Relaxed structures: SbGaNAs

In SbGaNAs, every Ga atom was replaced by B, Fe or Bi. Each began in the structure of SbGaNAs, and the atoms and the lattice relaxed within its symmetry.

SbGaNAs (R3m), unstable to distortion according to a learned potential, relaxed in PBE+D3(BJ) (VASP):
{"group": "R3m", "cell": {"a": 3.31, "c": 24.428}, "sites": [["As", "3a", 0, 0, 0.7516], ["Ga", "3a", 0, 0, 0.536], ["N", "3a", 0, 0, 0.2056], ["Sb", "3a", 0, 0, 0.0068]]}

SbGaNAs (R3m), unstable to distortion according to a learned potential, relaxed in LDA (SIESTA):
{"group": "R3m", "cell": {"a": 3.294, "c": 24.246}, "sites": [["As", "3a", 0, 0, 0.2476], ["Ga", "3a", 0, 0, 0.4644], ["N", "3a", 0, 0, 0.7948], ["Sb", "3a", 0, 0, 0.9933]]}

SbBNAs (R3m), unstable to distortion according to a learned potential, relaxed in LDA (SIESTA):
{"group": "R3m", "cell": {"a": 2.734, "c": 30.861}, "sites": [["As", "3a", 0, 0, 0.7613], ["B", "3a", 0, 0, 0.5407], ["N", "3a", 0, 0, 0.2075], ["Sb", "3a", 0, 0, 0.9905]]}

SbFeNAs (R3m), unstable to distortion according to a learned potential, relaxed in LDA (SIESTA) (doubtful):
{"group": "R3m", "cell": {"a": 3.068, "c": 21.832}, "sites": [["As", "3a", 0, 0, 0.2262], ["Fe", "3a", 0, 0, 0.479], ["N", "3a", 0, 0, 0.788], ["Sb", "3a", 0, 0, 0.0067]]}

SbBiNAs (R3m), relaxed in LDA (SIESTA):
{"group": "R3m", "cell": {"a": 3.814, "c": 20.056}, "sites": [["As", "3a", 0, 0, 0.2596], ["Bi", "3a", 0, 0, 0.4769], ["N", "3a", 0, 0, 0.7605], ["Sb", "3a", 0, 0, 0.003]]}
